Relaxed structures: Se

One point defect at a time was put into pure Se: Se vacancy; Se interstitial; H interstitial. The perfect cell has 27 atoms. Its lattice was held, and the atoms relaxed.

A neutral Se vacancy in Se (P3121), 27-atom cell, relaxed in r2SCAN+D3(BJ):
{"group": "C2", "cell": {"a": 12.526, "b": 12.974, "c": 9.017, "beta": 92.9}, "sites": [["Se", "2a", 0, 0.0345, 0], ["Se", "2a", 0, 0.7131, 0], ["Se", "4c", 0.0203, 0.3132, 0.6295], ["Se", "4c", 0.0214, 0.6524, 0.6297], ["Se", "4c", 0.0232, 0.9755, 0.6315], ["Se", "4c", 0.1169, 0.4803, 0.0215], ["Se", "4c", 0.1468, 0.1491, 0.0394], ["Se", "4c", 0.1514, 0.8234, 0.0418], ["Se", "4c", 0.1696, 0.5372, 0.6575], ["Se", "4c", 0.1708, 0.2022, 0.6652], ["Se", "4c", 0.1734, 0.8632, 0.6763], ["Se", "4c", 0.1765, 0.4838, 0.2671], ["Se", "4c", 0.1798, 0.147, 0.3007], ["Se", "4c", 0.182, 0.8177, 0.305]]}

A neutral Se vacancy in Se (P3121), 27-atom cell, relaxed in PBE+D3(BJ) (doubtful: it relaxed to a cell whose proportions differ from the given one's by over 8%):
{"group": "C2", "cell": {"a": 12.447, "b": 12.196, "c": 8.713, "beta": 91.64}, "sites": [["Se", "2a", 0, 0.3051, 0], ["Se", "2a", 0, 0.9716, 0], ["Se", "4c", 0.0158, 0.6852, 0.3655], ["Se", "4c", 0.0159, 0.3437, 0.3624], ["Se", "4c", 0.017, 0.0163, 0.3617], ["Se", "4c", 0.1316, 0.5163, 0.9728], ["Se", "4c", 0.1494, 0.8448, 0.9702], ["Se", "4c", 0.1549, 0.1787, 0.9691], ["Se", "4c", 0.1664, 0.4701, 0.3348], ["Se", "4c", 0.1698, 0.1391, 0.3285], ["Se", "4c", 0.1705, 0.8073, 0.3349], ["Se", "4c", 0.1758, 0.5121, 0.7122], ["Se", "4c", 0.1799, 0.8492, 0.6971], ["Se", "4c", 0.1799, 0.1799, 0.6939]]}

A neutral Se interstitial in Se (P3121), 27-atom cell, relaxed in r2SCAN+D3(BJ):
28
Lattice="-6.4871 -3.7453 5.0198 0 7.4907 5.0198 -6.4871 3.7453 -5.0198" pbc="T T T"
Se -7.701 3.652 -3.279
Se -6.16 2.767 -1.672
Se -3.979 0.768 0.019
Se -6.026 4.451 -0.013
Se -8.232 0.706 0.058
Se -3.136 3.642 1.637
Se -9.655 7.526 1.633
Se -9.653 -0.214 1.715
Se -5.421 -0.057 1.719
Se -7.502 3.694 1.69
Se -5.523 7.382 1.723
Se -11.169 2.469 2.091
Se -8.251 -1.338 3.273
Se -5.956 2.925 3.339
Se -1.477 3.136 3.3
Se -8.287 6.568 3.329
Se -3.911 -0.825 3.385
Se -4.005 6.564 3.352
Se -9.717 2.752 3.985
Se -3.446 1.086 4.684
Se -7.996 0.259 4.974
Se -6.09 4.568 5.028
Se -1.696 4.734 5.014
Se -6.264 -2.961 5.078
Se -10.537 4.588 5.127
Se -5.084 0.847 6.391
Se -7.581 3.571 6.624
Se -6.103 2.906 8.376

A neutral H interstitial in Se (P3121), 27-atom cell, spin-polarized, relaxed in r2SCAN+D3(BJ):
28
Lattice="-6.4871 -3.7453 5.0198 0 7.4907 5.0198 -6.4871 3.7453 -5.0198" pbc="T T T"
Se -7.448 3.656 -3.208
Se -5.955 2.84 -1.558
Se -8.205 0.805 0.043
Se -10.208 4.557 -0.034
Se -8.109 8.342 0.026
Se -3.814 0.763 0.085
Se -5.971 4.569 0.07
Se -12.504 0.907 0.217
H -12.272 2.218 1.021
Se -5.347 -0.065 1.712
Se -9.662 -0.046 1.727
Se -7.446 3.716 1.72
Se -3.11 3.708 1.711
Se -9.615 7.434 1.674
Se -5.304 7.486 1.747
Se -11.714 3.99 1.75
Se -3.938 -0.97 3.405
Se -8.17 -0.93 3.373
Se -5.972 2.856 3.368
Se -1.611 2.896 3.371
Se -10.306 2.967 3.418
Se -8.173 6.605 3.381
Se -3.821 6.605 3.391
Se -8.172 0.801 5.019
Se -5.965 4.545 5.034
Se -10.323 4.639 5.116
Se -7.403 3.625 6.7
Se -5.969 2.626 8.223

A neutral H interstitial in Se (P3121), 27-atom cell, spin-polarized, relaxed in PBE+D3(BJ) (doubtful: it relaxed to a cell whose proportions differ from the given one's by over 8%):
28
Lattice="-6.0979 -3.5206 5.132 0 7.0412 5.132 -6.0979 3.5206 -5.132" pbc="T T T"
Se -7.136 3.431 -3.307
Se -5.593 2.581 -1.621
Se -9.541 4.398 -0.028
Se -5.58 4.352 0.048
Se -7.584 7.918 0.022
Se -7.656 0.821 0.051
Se -3.558 0.801 0.068
Se -11.732 0.839 0.173
H -11.448 2.157 1.074
Se -3.027 3.483 1.745
Se -9.128 7.008 1.726
Se -9.157 -0.065 1.767
Se -5.092 -0.063 1.758
Se -7.092 3.489 1.751
Se -11.056 3.758 1.822
Se -5.069 7.015 1.768
Se -5.576 2.61 3.444
Se -1.499 2.632 3.441
Se -7.624 -0.954 3.462
Se -3.608 -0.961 3.485
Se -9.608 2.67 3.503
Se -7.64 6.135 3.456
Se -3.559 6.124 3.465
Se -7.638 0.838 5.143
Se -5.585 4.345 5.15
Se -9.652 4.417 5.216
Se -7.084 3.425 6.851
Se -5.593 2.471 8.463
